RbAgSb2S4 (C2)

This crystal was derived from RbKSb2S4 (C2) by replacing K by Ag.

Method
r2SCAN: meta-GGA DFT (our DFT code), gave the structure
HSE06: hybrid DFT (our DFT code), relaxed for itself
PBEsol: plane-wave DFT (our DFT code), relaxed for itself

Computing times, on virtual CPUs of a shared AMD EPYC server
Method | k-points | One run
r2SCAN (our DFT code) | 4×4×4 | 71 s on 1 CPU
PBEsol (our DFT code) | 4×4×4 | 29 s on 1 CPU
MS2 (VASP) | 4×4×4 | not given
HSE06 (our DFT code) | 4×4×4 | 1.9 min on 2 CPUs
r2SCANh+SOC (our DFT code) | 3×3×3 | 2.8 min on 6 CPUs
One run is the wall time to compute the 8-atom cell from scratch, at fixed geometry with those k-points, plus any analysis of its bands, orbitals and charges, which differs between methods. Semilocal runs correct the energies, forces and stresses of r2SCANh+SOC (our DFT code) for a coarse k-mesh, and a single run's time leaves them out.

An atom moved by 1.1 Å as the cell relaxed, so its bonds may not be those that it was built with. A machine-learned potential finds that this structure, once disturbed, distorts and gains at least 5 meV per atom. Spin-orbit coupling is left out of the properties listed below, though the crystal holds Sb. The formation energy's elemental references include the S8 molecule.

Structure
{"space_group": "C2 (No. 5)", "abc_angstrom": [8.26, 10.37, 6.804], "angles": [90, 122.52, 90], "sites": [["S", "4c", 0.2127, 0.4038, 0.4752], ["S", "4c", 0.2762, 0.7769, 0.0156], ["Ag", "2b", 0, 0.8179, 0.5], ["Rb", "2a", 0, 0.0168, 0], ["Sb", "2a", 0, 0.4238, 0], ["Sb", "2b", 0, 0.2503, 0.5]]}

Properties
Property | r2SCAN | HSE06 | PBEsol
Band gap (eV) | 1.36 | 1.97 | 0.87
Formation energy (eV/atom) | −0.524 | −0.483 | −0.414
Volume per atom (Å³) | 30.71 | 31.93 | 29.37
Harmonic-mean electron mass (m_e) | 0.424 | n/a | 0.388
Harmonic-mean hole mass (m_e) | 0.60 | n/a | 0.52
Highest TO phonon at Γ (cm⁻¹) | 348 | 358 | 341

In r2SCAN the gap is nearly direct; the valence edge is mainly S p; the conduction edge is mainly Sb p and S p.

Stability
At 0 K, r2SCAN finds it unstable, with imaginary vibration at the zone centre (down to 48i cm⁻¹).